Crystal record: Hf3Zr2WN6 (P3m1)

This crystal was built from Hf3Zr2TaN6 (P3m1; itself made from HfN by substitution) by replacing Ta by W.

Method
We optimised the atoms and lattice with plane-wave r2SCAN in our DFT code, keeping the symmetry. For comparison we relaxed it with the hybrid HSE06 (our DFT code) and PBEsol (our DFT code).

Computing times, on virtual CPUs of a shared AMD EPYC server
Method | k-points | One run
r2SCAN (our DFT code) | 11×11×2 | 81 s on 1 CPU
PBEsol (our DFT code) | 11×11×2 | 52 s on 1 CPU
rSCAN (VASP) | 11×11×2 | not given
HSE06 (our DFT code) | 10×10×2 | 2.4 min on 6 CPUs
HISS (our DFT code) | 10×10×2 | 2 min on 6 CPUs
One run is the wall time to compute the 12-atom cell from scratch, at fixed geometry with those k-points, plus any analysis of its bands, orbitals and charges, which differs between methods.

HSE06 tends to make a metal's bands too wide and its moments too large, so a GGA is often nearer to measurement. The density of states is a broadened average over interpolated bands, and can be 20% or more from the value at the Fermi level itself.

Properties
Formation energy (eV/atom): r2SCAN gives −1.516, HSE06 gives −1.404, PBEsol gives −1.531
Volume per atom (Å³): r2SCAN gives 11.48, HSE06 gives 11.37, PBEsol gives 11.26
Bulk modulus (GPa): r2SCAN gives 279, PBEsol gives 285
Density of states within 0.4 eV of E_F (states/eV per atom): r2SCAN gives 0.34, HSE06 gives 0.25, PBEsol gives 0.36
Shear modulus (GPa): r2SCAN gives 148, PBEsol gives 145

It has no band gap in r2SCAN, and the states at the Fermi level are mainly Hf d, Zr d and W d. It has none in HSE06 or HISS either.

Stability
At 0 K, PBEsol finds no imaginary vibration at the zone centre.

Structure
data_Hf3Zr2WN6
_symmetry_space_group_name_H-M 'P3m1'
_symmetry_Int_Tables_number 156
_cell_length_a 3.101
_cell_length_b 3.101
_cell_length_c 16.538
_cell_angle_alpha 90
_cell_angle_beta 90
_cell_angle_gamma 120
loop_
_atom_site_label
_atom_site_fract_x
_atom_site_fract_y
_atom_site_fract_z
N1 0 0 0.9992
N2 0 0 0.163
N3 0 0 0.3335
N4 0 0 0.5025
N5 0 0 0.6743
N6 0 0 0.8274
Zr1 0.6667 0.3333 0.2493
Zr2 0.3333 0.6667 0.417
Hf1 0.3333 0.6667 0.0825
Hf2 0.6667 0.3333 0.5812
Hf3 0.6667 0.3333 0.9196
W1 0.3333 0.6667 0.7506